Relaxed structures: Ca3SeC3

In Ca3SeC3, a fraction x of the C atoms was replaced by Si. Every composition used one cell of 7 atoms with 3 of these sites, and the atoms and the lattice relaxed.

Ca3SeC3 (Cmmm), relaxed in r2SCAN (our DFT code):
{"group": "Cmmm", "cell": {"a": 5.548, "b": 10.838, "c": 4.898}, "sites": [["C", "2d", 0, 0, 0.5], ["C", "4j", 0, 0.1222, 0.5], ["Ca", "2a", 0, 0, 0], ["Ca", "4j", 0, 0.343, 0.5], ["Se", "2b", 0, 0.5, 0]]}

Ca3SeC3 (Cmmm), relaxed in optB86b-vdW (VASP):
{"group": "Cmmm", "cell": {"a": 5.518, "b": 10.819, "c": 4.87}, "sites": [["C", "2d", 0, 0, 0.5], ["C", "4j", 0, 0.1231, 0.5], ["Ca", "2a", 0, 0, 0], ["Ca", "4j", 0, 0.3433, 0.5], ["Se", "2b", 0, 0.5, 0]]}

Ca3SeC3 (Cmmm), relaxed in TM (VASP):
{"group": "Cmmm", "cell": {"a": 5.526, "b": 10.848, "c": 4.874}, "sites": [["C", "2d", 0, 0, 0.5], ["C", "4j", 0, 0.1227, 0.5], ["Ca", "2a", 0, 0, 0], ["Ca", "4j", 0, 0.3437, 0.5], ["Se", "2b", 0, 0.5, 0]]}

Ca3SeC3 (Cmmm), relaxed in HISS (our DFT code):
{"group": "Cmmm", "cell": {"a": 5.543, "b": 10.826, "c": 4.894}, "sites": [["C", "2d", 0, 0, 0.5], ["C", "4j", 0, 0.1212, 0.5], ["Ca", "2a", 0, 0, 0], ["Ca", "4j", 0, 0.3424, 0.5], ["Se", "2b", 0, 0.5, 0]]}

Ca3SeSiC2 (Cmmm), unstable to distortion according to a learned potential, relaxed in PBEsol (our DFT code):
{"group": "Cmmm", "cell": {"a": 5.384, "b": 11.823, "c": 5.401}, "sites": [["C", "4j", 0, 0.1452, 0.5], ["Ca", "2a", 0, 0, 0], ["Ca", "4j", 0, 0.3472, 0.5], ["Se", "2b", 0, 0.5, 0], ["Si", "2d", 0, 0, 0.5]]}

Ca3SeSiC2 (Cmmm), unstable to distortion according to a learned potential, relaxed in optB86b-vdW (VASP):
{"group": "Cmmm", "cell": {"a": 5.426, "b": 11.841, "c": 5.412}, "sites": [["C", "4j", 0, 0.1453, 0.5], ["Ca", "2a", 0, 0, 0], ["Ca", "4j", 0, 0.3475, 0.5], ["Se", "2b", 0, 0.5, 0], ["Si", "2d", 0, 0, 0.5]]}

Ca3SeSiC2 (Cmmm), unstable to distortion according to a learned potential, relaxed in TM (VASP):
{"group": "Cmmm", "cell": {"a": 5.434, "b": 11.836, "c": 5.398}, "sites": [["C", "4j", 0, 0.1451, 0.5], ["Ca", "2a", 0, 0, 0], ["Ca", "4j", 0, 0.3492, 0.5], ["Se", "2b", 0, 0.5, 0], ["Si", "2d", 0, 0, 0.5]]}

Ca3SeSiC2 (Cmmm), unstable to distortion according to a learned potential, relaxed in HSE06 (our DFT code):
{"group": "Cmmm", "cell": {"a": 5.435, "b": 11.906, "c": 5.47}, "sites": [["C", "4j", 0, 0.143, 0.5], ["Ca", "2a", 0, 0, 0], ["Ca", "4j", 0, 0.3455, 0.5], ["Se", "2b", 0, 0.5, 0], ["Si", "2d", 0, 0, 0.5]]}

Ca3SeSiC2 (Cmmm), unstable to distortion according to a learned potential, relaxed in HISS (our DFT code):
{"group": "Cmmm", "cell": {"a": 5.429, "b": 11.899, "c": 5.463}, "sites": [["C", "4j", 0, 0.1416, 0.5], ["Ca", "2a", 0, 0, 0], ["Ca", "4j", 0, 0.3443, 0.5], ["Se", "2b", 0, 0.5, 0], ["Si", "2d", 0, 0, 0.5]]}

Ca3SeSiC2 (Cmmm), unstable to distortion according to a learned potential, relaxed in vdW-DF-C09 (SIESTA):
{"group": "Cmmm", "cell": {"a": 5.409, "b": 11.84, "c": 5.382}, "sites": [["C", "4j", 0, 0.1465, 0.5], ["Ca", "2a", 0, 0, 0], ["Ca", "4j", 0, 0.3481, 0.5], ["Se", "2b", 0, 0.5, 0], ["Si", "2d", 0, 0, 0.5]]}

Ca3SeSi2C (Cmmm), relaxed in PBEsol (our DFT code):
{"group": "Cmmm", "cell": {"a": 5.924, "b": 12.633, "c": 4.963}, "sites": [["C", "2d", 0, 0, 0.5], ["Ca", "2a", 0, 0, 0], ["Ca", "4j", 0, 0.3655, 0.5], ["Se", "2b", 0, 0.5, 0], ["Si", "4j", 0, 0.1397, 0.5]]}

Ca3SeSi2C (Cmmm), relaxed in TM (VASP):
{"group": "Cmmm", "cell": {"a": 5.966, "b": 12.713, "c": 4.983}, "sites": [["C", "2d", 0, 0, 0.5], ["Ca", "2a", 0, 0, 0], ["Ca", "4j", 0, 0.3649, 0.5], ["Se", "2b", 0, 0.5, 0], ["Si", "4j", 0, 0.1388, 0.5]]}

Ca3SeSi2C (Cmmm), relaxed in HSE06 (our DFT code):
{"group": "Cmmm", "cell": {"a": 6.035, "b": 12.8, "c": 5.021}, "sites": [["C", "2d", 0, 0, 0.5], ["Ca", "2a", 0, 0, 0], ["Ca", "4j", 0, 0.3637, 0.5], ["Se", "2b", 0, 0.5, 0], ["Si", "4j", 0, 0.1369, 0.5]]}

Ca3SeSi2C (Cmmm), relaxed in HISS (our DFT code):
{"group": "Cmmm", "cell": {"a": 6.05, "b": 12.8, "c": 5.02}, "sites": [["C", "2d", 0, 0, 0.5], ["Ca", "2a", 0, 0, 0], ["Ca", "4j", 0, 0.3631, 0.5], ["Se", "2b", 0, 0.5, 0], ["Si", "4j", 0, 0.1359, 0.5]]}

Ca3SeSi3 (Cmmm), unstable to distortion according to a learned potential, relaxed in PBEsol (our DFT code):
{"group": "Cmmm", "cell": {"a": 5.783, "b": 13.458, "c": 5.454}, "sites": [["Ca", "2a", 0, 0, 0], ["Ca", "4j", 0, 0.3753, 0.5], ["Se", "2b", 0, 0.5, 0], ["Si", "2d", 0, 0, 0.5], ["Si", "4j", 0, 0.1622, 0.5]]}

Ca3SeSi3 (Cmmm), unstable to distortion according to a learned potential, relaxed in TM (VASP):
{"group": "Cmmm", "cell": {"a": 5.835, "b": 13.512, "c": 5.451}, "sites": [["Ca", "2a", 0, 0, 0], ["Ca", "4j", 0, 0.3753, 0.5], ["Se", "2b", 0, 0.5, 0], ["Si", "2d", 0, 0, 0.5], ["Si", "4j", 0, 0.1608, 0.5]]}

Ca3SeSi3 (Cmmm), unstable to distortion according to a learned potential, relaxed in HSE06 (our DFT code):
{"group": "Cmmm", "cell": {"a": 5.913, "b": 13.697, "c": 5.508}, "sites": [["Ca", "2a", 0, 0, 0], ["Ca", "4j", 0, 0.372, 0.5], ["Se", "2b", 0, 0.5, 0], ["Si", "2d", 0, 0, 0.5], ["Si", "4j", 0, 0.1571, 0.5]]}

Ca3SeSi3 (Cmmm), unstable to distortion according to a learned potential, relaxed in HISS (our DFT code):
{"group": "Cmmm", "cell": {"a": 5.942, "b": 13.753, "c": 5.5}, "sites": [["Ca", "2a", 0, 0, 0], ["Ca", "4j", 0, 0.3704, 0.5], ["Se", "2b", 0, 0.5, 0], ["Si", "2d", 0, 0, 0.5], ["Si", "4j", 0, 0.1548, 0.5]]}

Ca3SeSi3 (Cmmm), unstable to distortion according to a learned potential, relaxed in vdW-DF-C09 (SIESTA):
{"group": "Cmmm", "cell": {"a": 5.81, "b": 13.524, "c": 5.426}, "sites": [["Ca", "2a", 0, 0, 0], ["Ca", "4j", 0, 0.3758, 0.5], ["Se", "2b", 0, 0.5, 0], ["Si", "2d", 0, 0, 0.5], ["Si", "4j", 0, 0.1632, 0.5]]}
